Au2CuGe4 (R-3m)

Au2CuGe4 was built from Au2AgSn4 (C2/m) by replacing Ag by Cu, then replacing Sn by Ge.

How was it computed?
r2SCAN: meta-GGA DFT, gave the structure
HSE06: hybrid DFT, relaxed for itself
PBEsol: plane-wave DFT, relaxed for itself
PET-OMat-S: machine-learned potential, relaxed for itself

Computing times, on virtual CPUs of a shared AMD EPYC server
Method | k-points | One run
r2SCAN | 9×9×9 | 75 s on 1 CPU
PBEsol | 9×9×9 | 48 s on 1 CPU
r2SCAN+rVV10 | 9×9×9 | 47 s on 1 CPU
HSE06 | 7×7×7 | 51 s on 8 CPUs
HISS | 7×7×7 | 43 s on 8 CPUs
PET-OMat-S | n/a | under 1 s on 1 CPU
One run is the wall time to compute the 7-atom cell from scratch, at fixed geometry with those k-points, plus any analysis of its bands, orbitals and charges, which differs between methods.

HSE06 tends to make a metal's bands too wide and its moments too large, so a GGA is often nearer to measurement. The density of states is a broadened average over interpolated bands, and can be 20% or more from the value at the Fermi level itself.

Where are the atoms?
The crystal is trigonal (R-3m). Its primitive cell in JSON:
{"lattice_angstrom": [[3.568, -2.06, 0.0216], [3.568, 2.06, 0.0216], [-2.4324, 0.0, 8.8727]], "species": ["Cu", "Ge", "Ge", "Ge", "Ge", "Au", "Au"], "fractional": [[0.0, 0.0, 0.0], [0.1981, 0.1981, 0.5942], [0.8019, 0.8019, 0.4058], [0.3712, 0.3712, 0.1135], [0.6288, 0.6288, 0.8865], [0.0963, 0.0963, 0.2889], [0.9037, 0.9037, 0.7111]]}

What does the calculation predict?
Property | r2SCAN | HSE06 | PBEsol | PET-OMat-S
Formation energy (eV/atom) | 0.161 | 0.165 | 0.045 | 0.061
Volume per atom (Å³) | 18.66 | 18.83 | 18.40 | 19.28
Bulk modulus (GPa) | n/a | n/a | n/a | 89
Density of states at E_F (states/eV per atom) | 0.38 | 0.36 | 0.39 | n/a
Highest phonon at Γ (cm⁻¹) | n/a | 222 | 227 | 216

It has no band gap in r2SCAN, and the states at the Fermi level are mainly Ge p. It has none in HSE06 or HISS either.

What is known of its stability?
At 0 K, PBEsol finds no imaginary vibration at the zone centre. In r2SCAN it is unstable against its elements.